PbZn4Te3Se2 (C2/m)

PbZn4Te3Se2 was modelled from PbCd4S3Se2 (C2/m; itself made from CdS by substitution) by replacing Cd by Mg, then replacing S by Te, then replacing Mg by Zn.

The geometry is from r2SCAN (500 eV cutoff) under symmetry constraints. Values from the hybrid HSE06, PBEsol and the machine-learned potential PET-MAD-S 1.6 follow a separate relaxation.

Computing times, on virtual CPUs of a shared Intel Xeon server
Method | k-points | One run
r2SCAN | 8×8×8 | 3.7 min on 2 CPUs
PBEsol | 8×8×8 | 2.2 min on 2 CPUs
r2SCAN+SOC | 8×8×8 | 3 min on 8 CPUs
HSE06 | 8×8×8 | 2.1 min on 16 CPUs
PET-MAD-S 1.6 | n/a | under 1 s on 1 CPU
One run is the wall time to compute the 10-atom cell from scratch, at fixed geometry with those k-points, plus any analysis of its bands, orbitals and charges, which differs between methods.

A machine-learned potential finds that this structure, once disturbed, distorts and gains at least 117 meV per atom. HSE06 tends to make a metal's bands too wide and its moments too large, so a GGA is often nearer to measurement. The density of states is a broadened average over interpolated bands, and can be 20% or more from the value at the Fermi level itself.

data_PbZn4Te3Se2
_symmetry_space_group_name_H-M 'C2/m'
_symmetry_Int_Tables_number 12
_cell_length_a 13.596
_cell_length_b 4.112
_cell_length_c 9.95
_cell_angle_alpha 90
_cell_angle_beta 121.63
_cell_angle_gamma 90
loop_
_atom_site_label
_atom_site_fract_x
_atom_site_fract_y
_atom_site_fract_z
Te1 0.6119 0 0.3849
Te2 0 0 0
Se1 0.7879 0 0.1774
Zn1 0.2173 0 0.2828
Zn2 0.3997 0 0.0941
Pb1 0 0 0.5

At 0 K, r2SCAN finds it unstable, with imaginary vibration at the zone centre (down to 78i cm⁻¹).

Method | Formation energy (eV/atom) | Volume per atom (Å³) | Density of states at E_F (states/eV per atom) | Highest phonon at Γ (cm⁻¹)
r2SCAN | −0.344 | 23.68 | 0.10 | 173
HSE06 | −0.369 | 23.77 | 0.04 | n/a
PBEsol | −0.255 | 22.74 | 0.19 | 167
PET-MAD-S 1.6 | −0.362 | 23.66 | n/a | 175

It has no band gap in r2SCAN. It has none in HSE06 either.